Computed properties of Ta2CoAl3 (P63/mmc)

The starting structure is a calculated one from the Open Quantum Materials Database.

The DFT code relaxed the cell in PBEsol, with the DFT code's soft PAW datasets, plane waves to 420 eV, Gaussian smearing of 0.1 eV. That geometry also served for the hybrid HSE06. A copy was also relaxed with the machine-learned potential PET-OMat-S.

Computing times, on virtual CPUs of a shared AMD EPYC server
Method | k-points | One run
PBEsol | 7×7×4 | 20 s on 1 CPU
r2SCAN | 7×7×4 | 17 s on 1 CPU
HSE06 | 7×7×4 | 72 s on 6 CPUs
PET-OMat-S | n/a | under 1 s on 1 CPU
One run is the wall time to compute the 12-atom cell from scratch, at fixed geometry with those k-points, plus any analysis of its bands, orbitals and charges, which differs between methods.

The properties listed below are for a state with no moment on Co. HSE06 tends to make a metal's bands too wide and its moments too large, so a GGA is often nearer to measurement. The density of states is a broadened average over interpolated bands, and can be 20% or more from the value at the Fermi level itself.

The crystal is hexagonal (P63/mmc). Its primitive cell in extended XYZ format, in Å:
12
Lattice="5.0633 0 0 -2.5316 4.3849 0 0 0 7.7688" pbc="T T T"
Al 2.532 2.921 1.942
Al 0 1.464 5.827
Al -1.263 3.653 5.827
Al 3.795 0.732 1.942
Al 1.268 0.732 1.942
Al 1.263 3.653 5.827
Co 0 0 0
Co 0 0 3.884
Ta 0 2.923 0.53
Ta 2.532 1.462 7.239
Ta 2.532 1.462 4.415
Ta 0 2.923 3.354

Formation energy (eV/atom): PBEsol gives −0.417, PET-OMat-S gives −0.403
Volume per atom (Å³): PBEsol gives 14.37, PET-OMat-S gives 14.74
Bulk modulus (GPa): PBEsol gives 184, PET-OMat-S gives 164
Density of states within 0.4 eV of E_F (states/eV per atom): PBEsol gives 0.68, HSE06 gives 0.48
Shear modulus (GPa): PBEsol gives 119, PET-OMat-S gives 110
Debye temperature from elasticity (K): PBEsol gives 477, PET-OMat-S gives 459
Highest phonon at Γ (cm⁻¹): PBEsol gives 548, PET-OMat-S gives 522

It has no band gap in PBEsol, and the states at the Fermi level are mainly Ta d and Co d. It has none in HSE06 either. The force field EAM disagrees on the shear modulus, giving 34 GPa.

At 0 K, PBEsol finds no imaginary vibration at the zone centre.